Relaxed structures: MgAl2HfO6

In MgAl2HfO6, every Hf atom was replaced by Zr, Nb or Sn. Each began in the structure of MgAl2HfO6, and the atoms and the lattice relaxed within its symmetry.

MgAl2HfO6 (R32), unstable to distortion according to a learned potential, relaxed in PBEsol (VASP):
{"group": "R32", "cell": {"a": 5.102, "c": 12.436}, "sites": [["Al", "6c", 0, 0, 0.252], ["Hf", "3b", 0, 0, 0.5], ["Mg", "3a", 0, 0, 0], ["O", "9d", 0, 0.392, 0], ["O", "9e", 0, 0.6101, 0.5]]}

MgAl2ZrO6 (R32), unstable to distortion according to a learned potential, relaxed in r2SCAN (our DFT code):
{"group": "R32", "cell": {"a": 5.102, "c": 12.507}, "sites": [["Al", "6c", 0, 0, 0.2525], ["Mg", "3a", 0, 0, 0], ["O", "9d", 0, 0.3923, 0], ["O", "9e", 0, 0.6067, 0.5], ["Zr", "3b", 0, 0, 0.5]]}

MgAl2ZrO6 (R32), unstable to distortion according to a learned potential, relaxed in PBEsol (VASP):
{"group": "R32", "cell": {"a": 5.109, "c": 12.481}, "sites": [["Al", "6c", 0, 0, 0.2523], ["Mg", "3a", 0, 0, 0], ["O", "9d", 0, 0.392, 0], ["O", "9e", 0, 0.6073, 0.5], ["Zr", "3b", 0, 0, 0.5]]}

MgAl2ZrO6 (R32), unstable to distortion according to a learned potential, relaxed in LDA (our DFT code):
{"group": "R32", "cell": {"a": 5.062, "c": 12.333}, "sites": [["Al", "6c", 0, 0, 0.2521], ["Mg", "3a", 0, 0, 0], ["O", "9d", 0, 0.3921, 0], ["O", "9e", 0, 0.6062, 0.5], ["Zr", "3b", 0, 0, 0.5]]}

MgAl2NbO6 (R32), unstable to distortion according to a learned potential, relaxed in PBEsol (VASP):
{"group": "R32", "cell": {"a": 5.081, "c": 12.566}, "sites": [["Al", "6c", 0, 0, 0.2546], ["Mg", "3a", 0, 0, 0], ["Nb", "3b", 0, 0, 0.5], ["O", "9d", 0, 0.3904, 0], ["O", "9e", 0, 0.6144, 0.5]]}

MgAl2NbO6 (R32), unstable to distortion according to a learned potential, relaxed in LDA (our DFT code):
{"group": "R32", "cell": {"a": 5.035, "c": 12.421}, "sites": [["Al", "6c", 0, 0, 0.2543], ["Mg", "3a", 0, 0, 0], ["Nb", "3b", 0, 0, 0.5], ["O", "9d", 0, 0.3906, 0], ["O", "9e", 0, 0.6128, 0.5]]}

MgAl2SnO6 (R32), unstable to distortion according to a learned potential, relaxed in r2SCAN (our DFT code):
{"group": "R32", "cell": {"a": 5.089, "c": 12.737}, "sites": [["Al", "6c", 0, 0, 0.2554], ["Mg", "3a", 0, 0, 0], ["O", "9d", 0, 0.389, 0], ["O", "9e", 0, 0.6132, 0.5], ["Sn", "3b", 0, 0, 0.5]]}

MgAl2SnO6 (R32), unstable to distortion according to a learned potential, relaxed in PBEsol (VASP):
{"group": "R32", "cell": {"a": 5.103, "c": 12.725}, "sites": [["Al", "6c", 0, 0, 0.2554], ["Mg", "3a", 0, 0, 0], ["O", "9d", 0, 0.3888, 0], ["O", "9e", 0, 0.6118, 0.5], ["Sn", "3b", 0, 0, 0.5]]}

MgAl2SnO6 (R32), unstable to distortion according to a learned potential, relaxed in LDA (our DFT code):
{"group": "R32", "cell": {"a": 5.054, "c": 12.581}, "sites": [["Al", "6c", 0, 0, 0.2551], ["Mg", "3a", 0, 0, 0], ["O", "9d", 0, 0.3887, 0], ["O", "9e", 0, 0.6116, 0.5], ["Sn", "3b", 0, 0, 0.5]]}
